Relaxed structures: ZrTi3O8

Biaxial strain was applied to ZrTi3O8 in the (010) plane. Positive strain is tensile. Indices refer to the conventional cell of the ordered crystal (P2/m). On the tetragonal axes of the simpler crystal in which Ti and Zr aren't told apart, (010) is of the type {001}. The atoms and the rest of the lattice relaxed, so that the only stress is the imposed one.

ZrTi3O8 (P2/m), relaxed in r2SCAN:
{"group": "P2/m", "cell": {"a": 4.653, "b": 3.041, "c": 9.328, "beta": 90.21}, "sites": [["O", "2m", 0.1866, 0, 0.6644], ["O", "2m", 0.1962, 0, 0.1458], ["O", "2n", 0.2896, 0.5, 0.3946], ["O", "2n", 0.3076, 0.5, 0.9044], ["Ti", "1d", 0.5, 0, 0], ["Ti", "2n", 0.0009, 0.5, 0.7596], ["Zr", "1g", 0.5, 0, 0.5]]}

ZrTi3O8 (P2/m), -1% biaxial strain in the (010) plane, relaxed in r2SCAN:
{"group": "P2/m", "cell": {"a": 4.607, "b": 3.063, "c": 9.235, "beta": 90.21}, "sites": [["O", "2m", 0.1865, 0, 0.6645], ["O", "2m", 0.197, 0, 0.1457], ["O", "2n", 0.2895, 0.5, 0.3947], ["O", "2n", 0.3071, 0.5, 0.9043], ["Ti", "1d", 0.5, 0, 0], ["Ti", "2n", 0.001, 0.5, 0.7597], ["Zr", "1g", 0.5, 0, 0.5]]}

ZrTi3O8 (P2/m), -1% biaxial strain in the (010) plane, relaxed in PBEsol:
{"group": "P2/m", "cell": {"a": 4.598, "b": 3.048, "c": 9.218, "beta": 90.16}, "sites": [["O", "2m", 0.1871, 0, 0.6644], ["O", "2m", 0.1967, 0, 0.1457], ["O", "2n", 0.2891, 0.5, 0.3948], ["O", "2n", 0.3074, 0.5, 0.9042], ["Ti", "1d", 0.5, 0, 0], ["Ti", "2n", 0.0014, 0.5, 0.7596], ["Zr", "1g", 0.5, 0, 0.5]]}

ZrTi3O8 (P2/m), -2% biaxial strain in the (010) plane, relaxed in r2SCAN:
{"group": "P2/m", "cell": {"a": 4.56, "b": 3.086, "c": 9.142, "beta": 90.21}, "sites": [["O", "2m", 0.1862, 0, 0.6646], ["O", "2m", 0.1977, 0, 0.1458], ["O", "2n", 0.2896, 0.5, 0.3948], ["O", "2n", 0.3068, 0.5, 0.9044], ["Ti", "1d", 0.5, 0, 0], ["Ti", "2n", 0.001, 0.5, 0.7598], ["Zr", "1g", 0.5, 0, 0.5]]}

ZrTi3O8 (P2/m), -2% biaxial strain in the (010) plane, relaxed in PBEsol:
{"group": "P2/m", "cell": {"a": 4.552, "b": 3.072, "c": 9.125, "beta": 90.16}, "sites": [["O", "2m", 0.1869, 0, 0.6646], ["O", "2m", 0.1974, 0, 0.1458], ["O", "2n", 0.2892, 0.5, 0.395], ["O", "2n", 0.307, 0.5, 0.9043], ["Ti", "1d", 0.5, 0, 0], ["Ti", "2n", 0.0014, 0.5, 0.7596], ["Zr", "1g", 0.5, 0, 0.5]]}

ZrTi3O8 (P2/m), -3% biaxial strain in the (010) plane, relaxed in r2SCAN:
{"group": "P2/m", "cell": {"a": 4.514, "b": 3.111, "c": 9.049, "beta": 90.21}, "sites": [["O", "2m", 0.1859, 0, 0.665], ["O", "2m", 0.1983, 0, 0.146], ["O", "2n", 0.2897, 0.5, 0.3952], ["O", "2n", 0.3065, 0.5, 0.9046], ["Ti", "1d", 0.5, 0, 0], ["Ti", "2n", 0.0009, 0.5, 0.7598], ["Zr", "1g", 0.5, 0, 0.5]]}

ZrTi3O8 (P2/m), -3% biaxial strain in the (010) plane, relaxed in PBEsol:
{"group": "P2/m", "cell": {"a": 4.505, "b": 3.097, "c": 9.032, "beta": 90.16}, "sites": [["O", "2m", 0.1868, 0, 0.665], ["O", "2m", 0.1981, 0, 0.1461], ["O", "2n", 0.2891, 0.5, 0.3956], ["O", "2n", 0.3066, 0.5, 0.9046], ["Ti", "1d", 0.5, 0, 0], ["Ti", "2n", 0.0013, 0.5, 0.7597], ["Zr", "1g", 0.5, 0, 0.5]]}

ZrTi3O8 (P2/m), -3% biaxial strain in the (010) plane, other dimensions held, relaxed in r2SCAN:
{"group": "P2/m", "cell": {"a": 4.514, "b": 3.041, "c": 9.049, "beta": 90.21}, "sites": [["O", "2m", 0.1914, 0, 0.6661], ["O", "2m", 0.1998, 0, 0.1469], ["O", "2n", 0.2835, 0.5, 0.3964], ["O", "2n", 0.3048, 0.5, 0.9054], ["Ti", "1d", 0.5, 0, 0], ["Ti", "2n", 0.0012, 0.5, 0.7599], ["Zr", "1g", 0.5, 0, 0.5]]}

ZrTi3O8 (P2/m), -3% biaxial strain in the (010) plane, other dimensions held, relaxed in PBEsol:
{"group": "P2/m", "cell": {"a": 4.505, "b": 3.027, "c": 9.032, "beta": 90.16}, "sites": [["O", "2m", 0.1949, 0, 0.6674], ["O", "2m", 0.2024, 0, 0.1484], ["O", "2n", 0.2797, 0.5, 0.3982], ["O", "2n", 0.3023, 0.5, 0.9066], ["Ti", "1d", 0.5, 0, 0], ["Ti", "2n", 0.0016, 0.5, 0.7597], ["Zr", "1g", 0.5, 0, 0.5]]}
